Computed properties of Ca4PSbBr2 (P2/m)

This crystal was derived from Ca4PAsBr2 (P2/m) by replacing As by Sb.

Structure relaxed by r2SCAN in our DFT code. Also run on that structure: the hybrid HSE06 (our DFT code). Relaxed separately: PBEsol (our DFT code) and the machine-learned potential PET-OMAD-S.

Computing times, on virtual CPUs of a shared AMD EPYC server
Method | k-points | One run
r2SCAN (our DFT code) | 4×6×4 | 55 s on 1 CPU
PBEsol (our DFT code) | 4×6×4 | 36 s on 1 CPU
r2SCAN+SOC (our DFT code) | 4×6×4 | 92 s on 2 CPUs
mBEEF (VASP) | 4×6×4 | not given
HSE06 (our DFT code) | 2×3×2 | 36 s on 1 CPU
HISS (our DFT code) | 2×3×2 | 43 s on 1 CPU
PET-OMAD-S | n/a | under 1 s on 1 CPU
One run is the wall time to compute the 8-atom cell from scratch, at fixed geometry with those k-points, plus any analysis of its bands, orbitals and charges, which differs between methods.

Spin-orbit coupling is left out of the properties listed below, though the crystal holds Sb. The formation energy's elemental references include the Br2 molecule and orthorhombic P.

The crystal is monoclinic (P2/m). Its primitive cell in POSCAR format:
Ca4PSbBr2
1.0
7.6371 0 -0.0128
0 4.3798 0
-2.5565 0 7.0876
P Ca Sb Br
1 4 1 2
Direct
0.5 0.5 0
0.2758 0 0.791
0.7242 0 0.209
0.2552 0.5 0.2141
0.7448 0.5 0.7859
0 0 0
0 0.5 0.5
0.5 0 0.5

Property | r2SCAN | HSE06 | PBEsol | PET-OMAD-S
Band gap (eV) | 1.29 | 1.66 | 0.82 | n/a
Formation energy (eV/atom) | −1.732 | n/a | −1.526 | −1.523
Volume per atom (Å³) | 29.62 | n/a | 28.47 | 28.43
Bulk modulus (GPa) | n/a | n/a | 33 | 33
Harmonic-mean hole mass (m_e) | 0.56 | n/a | 0.46 | n/a
Shear modulus (GPa) | n/a | n/a | 19 | 18
Debye temperature from elasticity (K) | n/a | n/a | 252 | 250
Highest TO phonon at Γ (cm⁻¹) | 259 | n/a | 254 | 254

In r2SCAN the gap is nearly direct; the valence edge is mainly Sb p; the conduction edge is mainly Ca d.

At 0 K, r2SCAN finds no imaginary vibration at the zone centre.